Relaxed structures: Si3N4

In Si3N4, one N atom in 16 (site 1 of 2) was replaced by C, O or Se. All runs used one cell of 28 atoms, in which the atoms and the lattice relaxed.

C substituting for N (site 1 of 2) in Si3N4 (P63/m), 1 in 16, spin-polarized, relaxed in PBE (GPAW):
{"group": "P-6", "cell": {"a": 7.747, "c": 5.858}, "sites": [["C", "1a", 0, 0, 0], ["N", "1b", 0, 0, 0.5], ["N", "2h", "1/3", "2/3", 0.25], ["N", "3j", 0.3753, 0.3695, 0], ["N", "3k", 0.0008, 0.6366, 0.5], ["N", "6l", 0.341, 0.0377, 0.2526], ["Si", "3j", 0.2707, 0.1093, 0], ["Si", "3k", 0.2619, 0.1044, 0.5], ["Si", "6l", 0.0737, 0.5638, 0.2508]]}

O substituting for N (site 1 of 2) in Si3N4 (P63/m), 1 in 16, relaxed in PBE (GPAW):
{"group": "P-6", "cell": {"a": 7.648, "c": 5.978}, "sites": [["N", "1a", 0, 0, 0], ["N", "2i", "2/3", "1/3", 0.2512], ["N", "3j", 0.0039, 0.6324, 0], ["N", "3k", 0.0023, 0.6348, 0.5], ["N", "6l", 0.0341, 0.3339, 0.2502], ["O", "1b", 0, 0, 0.5], ["Si", "3j", 0.1049, 0.2624, 0], ["Si", "3k", 0.107, 0.2734, 0.5], ["Si", "6l", 0.5082, 0.4359, 0.2497]]}

Se substituting for N (site 1 of 2) in Si3N4 (P63/m), 1 in 16, spin-polarized, relaxed in PBE (GPAW):
{"group": "P-6", "cell": {"a": 7.843, "c": 5.929}, "sites": [["N", "1b", 0, 0, 0.5], ["N", "2h", "1/3", "2/3", 0.2552], ["N", "3j", 0.0096, 0.6301, 0], ["N", "3k", 0.0121, 0.653, 0.5], ["N", "6l", 0.3593, 0.048, 0.2612], ["Se", "1a", 0, 0, 0], ["Si", "3j", 0.3395, 0.1425, 0], ["Si", "3k", 0.2593, 0.1025, 0.5], ["Si", "6l", 0.0779, 0.5698, 0.2564]]}
